Relaxed structures: PtNiO2

The outermost plane of Ni on both faces of a (11-20) film of PtNiO2 was replaced by Cr, Co or Hg. The film has 20 atoms in its cell. They relaxed, at the in-plane lattice that an earlier step gave it.

A (11-20) film of PtNiO2, about 7 Å thick (on the ordered crystal's own axes), spin-polarized, not the ground state, relaxed in PBEsol:
20
Lattice="6.1761 0 0 -1.3127 4.7538 0 0 0 18.6946" pbc="T T F"
O 4.922 0.593 6.511
Ni -0.656 2.377 6.546
O -0.059 4.161 6.511
Pt 3.088 0 6.745
Ni 0 0 7.846
O 0.569 1.809 7.913
Pt 2.432 2.377 7.904
O 4.294 2.945 7.913
Pt 3.088 0 9.347
O 5.008 0.524 9.347
Ni -0.656 2.377 9.347
O -0.144 4.23 9.347
Ni 0 0 10.848
O 0.569 1.809 10.782
Pt 2.432 2.377 10.791
O 4.294 2.945 10.782
Pt 3.088 0 11.949
Ni -0.656 2.377 12.149
O 4.922 0.593 12.184
O -0.059 4.161 12.184

A (11-20) film of PtNiO2, about 7 Å thick (on the ordered crystal's own axes), spin-polarized, not the ground state, relaxed in r2SCAN:
20
Lattice="6.1761 0 0 -1.3127 4.7538 0 0 0 18.6946" pbc="T T F"
O 4.927 0.563 6.483
Ni -0.656 2.377 6.508
O -0.064 4.19 6.483
Pt 3.088 0 6.722
Ni 0 0 7.84
O 0.563 1.816 7.892
Pt 2.432 2.377 7.882
O 4.3 2.938 7.892
Pt 3.088 0 9.347
O 5.007 0.505 9.347
Ni -0.656 2.377 9.347
O -0.143 4.248 9.347
O 0.563 1.816 10.802
Pt 2.432 2.377 10.812
O 4.3 2.938 10.802
Ni 0 0 10.854
Pt 3.088 0 11.973
O 4.927 0.563 12.211
Ni -0.656 2.377 12.187
O -0.064 4.19 12.211

A (11-20) film of PtNiO2, about 7 Å thick (on the ordered crystal's own axes), with Cr for the outermost Ni, spin-polarized, relaxed in PBEsol:
20
Lattice="6.1761 0 0 -1.3127 4.7538 0 0 0 18.6724" pbc="T T F"
O 4.929 0.603 6.471
O -0.066 4.151 6.471
Cr -0.656 2.377 6.576
Pt 3.088 0 6.694
Ni 0 0 7.834
Pt 2.432 2.377 7.829
O 0.562 1.846 7.864
O 4.301 2.907 7.864
Pt 3.088 0 9.336
O 5.003 0.532 9.336
Ni -0.656 2.377 9.336
O -0.14 4.221 9.336
Ni 0 0 10.838
O 0.562 1.846 10.808
Pt 2.432 2.377 10.843
O 4.301 2.907 10.808
Pt 3.088 0 11.979
Cr -0.656 2.377 12.096
O 4.929 0.603 12.201
O -0.066 4.151 12.201

A (11-20) film of PtNiO2, about 7 Å thick (on the ordered crystal's own axes), with Cr for the outermost Ni, spin-polarized, relaxed in r2SCAN:
20
Lattice="6.1761 0 0 -1.3127 4.7538 0 0 0 18.6724" pbc="T T F"
O 4.934 0.584 6.429
O -0.071 4.17 6.429
Cr -0.656 2.377 6.517
Pt 3.088 0 6.678
Ni 0 0 7.825
O 0.548 1.863 7.83
Pt 2.432 2.377 7.777
O 4.316 2.891 7.83
Pt 3.088 0 9.336
O 5 0.522 9.336
Ni -0.656 2.377 9.336
O -0.137 4.232 9.336
Ni 0 0 10.847
O 0.548 1.863 10.842
O 4.316 2.891 10.842
Pt 2.432 2.377 10.895
Pt 3.088 0 11.995
O 4.934 0.584 12.243
Cr -0.656 2.377 12.155
O -0.071 4.17 12.243

A (11-20) film of PtNiO2, about 7 Å thick (on the ordered crystal's own axes), with Co for the outermost Ni, spin-polarized, relaxed in PBEsol:
20
Lattice="6.1761 0 0 -1.3127 4.7538 0 0 0 18.6724" pbc="T T F"
O 4.924 0.646 6.502
O -0.061 4.107 6.502
Co -0.656 2.377 6.551
Pt 3.088 0 6.715
Ni 0 0 7.836
O 0.565 1.809 7.898
Pt 2.432 2.377 7.897
O 4.299 2.945 7.898
Pt 3.088 0 9.336
O 5.007 0.536 9.336
Ni -0.656 2.377 9.336
O -0.144 4.218 9.336
Ni 0 0 10.837
O 0.565 1.809 10.774
Pt 2.432 2.377 10.775
O 4.299 2.945 10.774
Pt 3.088 0 11.957
Co -0.656 2.377 12.121
O 4.924 0.646 12.17
O -0.061 4.107 12.17

A (11-20) film of PtNiO2, about 7 Å thick (on the ordered crystal's own axes), with Co for the outermost Ni, spin-polarized, relaxed in r2SCAN (doubtful):
20
Lattice="6.1761 0 0 -1.3127 4.7538 0 0 0 18.6724" pbc="T T F"
O 4.921 0.603 6.473
Co -0.656 2.377 6.479
O -0.058 4.151 6.473
Pt 3.088 0 6.686
Ni 0 0 7.832
O 0.575 1.824 7.884
Pt 2.432 2.377 7.885
O 4.289 2.929 7.884
Pt 3.088 0 9.336
O 5.005 0.512 9.336
Ni -0.656 2.377 9.336
O -0.142 4.242 9.336
Ni 0 0 10.841
O 0.575 1.824 10.788
Pt 2.432 2.377 10.788
O 4.289 2.929 10.788
Pt 3.088 0 11.986
O 4.921 0.603 12.199
Co -0.656 2.377 12.193
O -0.058 4.151 12.199

A (11-20) film of PtNiO2, about 7 Å thick (on the ordered crystal's own axes), with Hg for the outermost Ni, relaxed in PBEsol:
20
Lattice="6.1761 0 0 -1.3127 4.7538 0 0 0 18.6724" pbc="T T F"
Hg -0.656 2.377 5.956
O 4.957 0.36 6.412
O -0.093 4.393 6.412
Pt 3.088 0 6.695
Ni 0 0 7.847
O 0.564 1.803 7.962
Pt 2.432 2.377 7.994
O 4.299 2.951 7.962
Pt 3.088 0 9.336
O 5.008 0.526 9.336
Ni -0.656 2.377 9.336
O -0.145 4.227 9.336
O 0.564 1.803 10.711
Pt 2.432 2.377 10.678
O 4.299 2.951 10.711
Ni 0 0 10.825
Pt 3.088 0 11.977
O 4.957 0.36 12.26
O -0.093 4.393 12.26
Hg -0.656 2.377 12.716

A (11-20) film of PtNiO2, about 7 Å thick (on the ordered crystal's own axes), with Hg for the outermost Ni, relaxed in r2SCAN:
20
Lattice="6.1761 0 0 -1.3127 4.7538 0 0 0 18.6724" pbc="T T F"
Hg -0.656 2.377 5.944
O 4.969 0.369 6.405
O -0.105 4.385 6.405
Pt 3.088 0 6.676
Ni 0 0 7.843
O 0.552 1.802 7.961
Pt 2.432 2.377 7.986
O 4.311 2.952 7.961
Pt 3.088 0 9.336
O 5.011 0.526 9.336
Ni -0.656 2.377 9.336
O -0.147 4.228 9.336
O 0.552 1.802 10.711
Pt 2.432 2.377 10.686
O 4.311 2.952 10.711
Ni 0 0 10.829
Pt 3.088 0 11.996
O 4.969 0.369 12.267
O -0.105 4.385 12.267
Hg -0.656 2.377 12.728
